Triclinic Be2Ge2PSb2As from first principles

This crystal was derived from Be2Ge2PAs3 (C2) by replacing 66.7% of the As by Sb in an ordered pattern.

How was it computed?
r2SCAN: meta-GGA DFT (VASP), gave the structure
HSE06: hybrid DFT (VASP), relaxed for itself
PBEsol: plane-wave DFT (VASP), relaxed for itself

Computing times, on virtual CPUs of a shared Intel Xeon server
Method | k-points | One run
r2SCAN (VASP) | 6×6×6 | 4.8 min on 6 CPUs
PBEsol (VASP) | 6×6×6 | 5.9 min on 1 CPU
HSE06 (VASP) | 3×3×3 | 3.1 min on 16 CPUs
One run is the wall time to compute the 8-atom cell from scratch, at fixed geometry with those k-points, plus any analysis of its bands, orbitals and charges, which differs between methods. Semilocal runs correct the energies, forces and stresses of HSE06 (VASP) for a coarse k-mesh, and a single run's time leaves them out.

Spin-orbit coupling is left out of the properties listed below, though the crystal holds Sb. The formation energy's elemental references include orthorhombic P. The HSE06 k-mesh is coarse, which can put its gap about 0.05 eV off.

Where are the atoms?
The crystal is triclinic (P1). Its primitive cell in POSCAR format:
Be2Ge2PSb2As
1.0
6.2335 -2.7999 -0.0209
6.2318 2.796 -0.0224
-2.4798 -0.0006 5.0062
Be P Ge Sb As
2 1 2 2 1
Direct
0.1224 0.1203 0.8325
0.8484 0.9088 0.1393
0.7821 0.217 0.4998
0.6409 0.6059 0.4051
0.4167 0.3364 0.6228
0.2309 0.7701 0.0005
0.0079 0.4935 0.2193
0.5067 0.992 0.7806

What does the calculation predict?
Property | Method and value
Band gap (eV) | r2SCAN gives 0.39, HSE06 gives 0.75, PBEsol gives 0.07
Formation energy (eV/atom) | r2SCAN gives −0.115, HSE06 gives −0.128, PBEsol gives −0.051
Volume per atom (Å³) | r2SCAN gives 21.79, HSE06 gives 21.56, PBEsol gives 21.47
Bulk modulus (GPa) | r2SCAN gives 70, PBEsol gives 69

In r2SCAN the gap is indirect; the conduction edge is mainly Ge s and Sb p.

What is known of its stability?
At 0 K, PBEsol finds no imaginary vibration at the zone centre. Its r2SCAN energy of mixing from Be2Ge2PAs3 and Be2Ge2PSb3 in the C2 structure is +7 meV/atom.